Crystal record: ZnV2Se4 (Fd-3m)

ZnV2Se4 was built from ZnMn2Se4 (Fd-3m) by replacing Mn by V.

The geometry is from PBE (VASP, 500 eV cutoff) under symmetry constraints. Values from the machine-learned potential MACE-MPA-0 follow a separate relaxation.

Computing times, on virtual CPUs of a shared server
Method | k-points | One run
PBE (VASP) | 5×5×5 | 2.3 min on 8 CPUs
MACE-MPA-0 | n/a | under 1 s on 1 CPU
One run is the wall time to compute the 14-atom cell from scratch, at fixed geometry with those k-points, plus any analysis of its bands, orbitals and charges, which differs between methods.

A machine-learned potential finds that this structure, once disturbed, distorts and gains at least 16 meV per atom. The density of states is a broadened average over interpolated bands, and can be 20% or more from the value at the Fermi level itself. The orbitals' densities at the program's own Fermi level add up to more than the PBE density of states. Two such values in three are over 10% too low, and some by half. Bulk ZnV2Se4 was computed with parallel spins. At its relaxed geometry under PBE, one antiparallel start ends about 25 meV per magnetic atom higher, and no other order was tried.

{"space_group": "Fd-3m (No. 227, origin choice 1)", "abc_angstrom": [10.631, 10.631, 10.631], "angles": [90, 90, 90], "sites": [["V", "16c", 0.125, 0.125, 0.125], ["Zn", "8b", 0, 0, 0.5], ["Se", "32e", 0.1336, 0.1336, 0.3664]]}

At 0 K, MACE-MPA-0 finds it unstable, with imaginary vibration at the zone centre (down to 54i cm⁻¹).

Formation energy (eV/atom): PBE gives −0.650, MACE-MPA-0 gives −0.664
Spin moment per atom (μB): PBE gives 0.57
Volume per atom (Å³): PBE gives 21.45, MACE-MPA-0 gives 21.49
Bulk modulus (GPa): MACE-MPA-0 gives 67
Density of states within 0.4 eV of E_F (states/eV per atom): PBE gives 0.76

It has no band gap in PBE, and the states at the Fermi level are mainly V d.